Relaxed structures: BaSrPt8B2

One point defect at a time was put into BaSrPt8B2: Pt-on-B antisite; Pt vacancy (13-fold site); Ba interstitial. The perfect cell has 36 atoms. Its lattice was held, and the atoms relaxed.

BaSrPt8B2 (P6/mmm), relaxed in r2SCAN:
{"group": "P6/mmm", "cell": {"a": 5.608, "c": 7.495}, "sites": [["B", "2d", "1/3", "2/3", 0.5], ["Ba", "1a", 0, 0, 0], ["Pt", "2c", "1/3", "2/3", 0], ["Pt", "6i", 0, 0.5, 0.3036], ["Sr", "1b", 0, 0, 0.5]]}

BaSrPt8B2 (P6/mmm), relaxed in PBEsol:
{"group": "P6/mmm", "cell": {"a": 5.557, "c": 7.464}, "sites": [["B", "2d", "1/3", "2/3", 0.5], ["Ba", "1a", 0, 0, 0], ["Pt", "2c", "1/3", "2/3", 0], ["Pt", "6i", 0, 0.5, 0.3025], ["Sr", "1b", 0, 0, 0.5]]}

A neutral Pt-on-B antisite in BaSrPt8B2 (P6/mmm), 36-atom cell, relaxed in r2SCAN:
{"group": "R32", "cell": {"a": 9.714, "c": 22.484}, "sites": [["B", "6c", 0, 0, 0.328], ["B", "9d", 0, 0.3261, 0], ["Ba", "9e", 0, 0.6529, 0.5], ["Pt", "3a", 0, 0, 0], ["Pt", "3b", 0, 0, 0.5], ["Pt", "6c", 0, 0, 0.1681], ["Pt", "9e", 0, 0.2879, 0.5], ["Pt", "18f", 0.0002, 0.1833, 0.92], ["Pt", "18f", 0.0043, 0.1668, 0.3942], ["Pt", "18f", 0.0081, 0.171, 0.2665], ["Sr", "9d", 0, 0.6804, 0]]}

A neutral Pt-on-B antisite in BaSrPt8B2 (P6/mmm), 36-atom cell, relaxed in PBEsol:
{"group": "R32", "cell": {"a": 9.626, "c": 22.393}, "sites": [["B", "6c", 0, 0, 0.1716], ["B", "9e", 0, 0.3222, 0.5], ["Ba", "9d", 0, 0.6535, 0], ["Pt", "3a", 0, 0, 0], ["Pt", "3b", 0, 0, 0.5], ["Pt", "6c", 0, 0, 0.3308], ["Pt", "9d", 0, 0.2897, 0], ["Pt", "18f", 0.0002, 0.1815, 0.5805], ["Pt", "18f", 0.0034, 0.1666, 0.8945], ["Pt", "18f", 0.0075, 0.1715, 0.7665], ["Sr", "9e", 0, 0.6797, 0.5]]}

A neutral Pt vacancy (13-fold site) in BaSrPt8B2 (P6/mmm), 36-atom cell, relaxed in r2SCAN:
35
Lattice="5.6083 0 7.4947 -2.8041 4.8569 7.4947 -2.8041 -4.8569 7.4947" pbc="T T T"
Sr 0.069 0 3.68
Pt -1.4 -2.43 5.195
Pt 2.81 0 5.161
Pt -1.4 2.43 5.195
Pt 0.002 -3.095 7.525
Pt -2.798 -1.695 7.504
Ba -0.003 0 7.467
Pt -2.798 1.695 7.504
Pt 0.002 3.095 7.525
Pt -2.877 0 9.733
Pt 2.873 0 9.731
Pt -1.36 -2.426 9.808
Pt 1.356 -2.432 9.806
Pt -1.36 2.426 9.808
Pt 1.356 2.432 9.806
B 2.813 -1.591 11.241
Sr -0.004 0 11.244
B 2.813 1.591 11.241
B 0.002 -3.223 11.26
B -2.817 -1.57 11.25
B -2.817 1.57 11.25
B 0.002 3.223 11.26
Pt -1.414 -2.43 12.701
Pt 1.416 -2.431 12.71
Pt 2.813 0 12.733
Pt -1.414 2.43 12.701
Pt 1.416 2.431 12.71
Pt -2.815 0 12.786
Pt -0.008 -3.17 14.982
Ba -5.572 0 14.977
Ba -0.036 0 14.995
Pt -0.008 3.17 14.982
Pt 1.402 -2.426 17.276
Pt 1.402 2.426 17.276
Sr -0.061 0 18.686

A neutral Pt vacancy (13-fold site) in BaSrPt8B2 (P6/mmm), 36-atom cell, relaxed in PBEsol:
35
Lattice="5.5575 0 7.4643 -2.7787 4.8129 7.4643 -2.7787 -4.8129 7.4643" pbc="T T T"
Sr 0.062 0 3.669
Pt -1.387 -2.408 5.18
Pt 2.784 0 5.164
Pt -1.387 2.408 5.18
Ba -0.006 0 7.44
Pt 0.003 -3.077 7.496
Pt -2.762 -1.692 7.473
Pt -2.762 1.692 7.473
Pt 0.003 3.077 7.496
Pt -2.846 0 9.674
Pt 2.841 0 9.679
Pt -1.351 -2.405 9.763
Pt 1.347 -2.41 9.76
Pt -1.351 2.405 9.763
Pt 1.347 2.41 9.76
B 0.003 -3.209 11.209
B 2.786 -1.572 11.196
B -2.789 -1.547 11.201
Sr -0.004 0 11.196
B -2.789 1.547 11.201
B 2.786 1.572 11.196
B 0.003 3.209 11.209
Pt -1.4 -2.409 12.652
Pt 1.402 -2.41 12.663
Pt -2.789 0 12.749
Pt 2.788 0 12.697
Pt -1.4 2.409 12.652
Pt 1.402 2.41 12.663
Pt -0.018 -3.135 14.922
Ba -5.531 0 14.915
Ba -0.022 0 14.929
Pt -0.018 3.135 14.922
Pt 1.389 -2.405 17.198
Pt 1.389 2.405 17.198
Sr -0.055 0 18.611
